Trigonal NbMoSiC3 from first principles

This crystal was built from TiMoSiC3 (P3m1; itself made from SiC by substitution) by replacing Ti by Nb.

How was it computed?
r2SCAN: meta-GGA DFT (VASP), gave the structure
PBEsol: plane-wave DFT (VASP), relaxed for itself
PET-OMat-S: machine-learned potential, relaxed for itself

Computing times, on virtual CPUs of a shared Intel Xeon server
Method | k-points | One run
r2SCAN (VASP) | 11×11×2 | not given
r2SCAN (GPAW) | 11×11×2 | 2 min on 8 CPUs
PBEsol (VASP) | 11×11×2 | not given
mBEEF (VASP) | 11×11×2 | not given
SCAN (VASP) | 11×11×2 | not given
HSE06 (VASP) | 6×6×1 | not given
PET-OMat-S | n/a | under 1 s on 1 CPU
One run is the wall time to compute the 12-atom cell from scratch, at fixed geometry with those k-points, plus any analysis of its bands, orbitals and charges, which differs between methods.

The formation energy's elemental references include diamond-cubic C. The density of states is a broadened average over interpolated bands, and can be 20% or more from the value at the Fermi level itself.

Where are the atoms?
data_NbMoSiC3
_symmetry_space_group_name_H-M 'P3m1'
_symmetry_Int_Tables_number 156
_cell_length_a 3.319
_cell_length_b 3.319
_cell_length_c 15.745
_cell_angle_alpha 90
_cell_angle_beta 90
_cell_angle_gamma 120
loop_
_atom_site_label
_atom_site_fract_x
_atom_site_fract_y
_atom_site_fract_z
C1 0 0 0.8807
C2 0 0 0.3602
C3 0.3333 0.6667 0.6967
C4 0.6667 0.3333 0.218
C5 0.6667 0.3333 0.5382
C6 0.3333 0.6667 0.0325
Si1 0.6667 0.3333 0.6613
Si2 0 0 0.0031
Nb1 0.3333 0.6667 0.8331
Nb2 0.3333 0.6667 0.1742
Mo1 0.6667 0.3333 0.3564
Mo2 0 0 0.4919

What is known of its stability?
At 0 K, PET-OMat-S finds no imaginary vibration in a supercell of 48 atoms. In r2SCAN it is unstable against its elements.

What does the calculation predict?
Formation energy (eV/atom): r2SCAN gives 0.125, PBEsol gives 0.227, PET-OMat-S gives 0.239
Volume per atom (Å³): r2SCAN gives 12.52, PBEsol gives 12.33, PET-OMat-S gives 12.69
Bulk modulus (GPa): PET-OMat-S gives 195
Density of states within 0.4 eV of E_F (states/eV per atom): r2SCAN gives 0.34, PBEsol gives 0.36

It has no band gap in r2SCAN, and the states at the Fermi level are mainly Nb d and Mo d.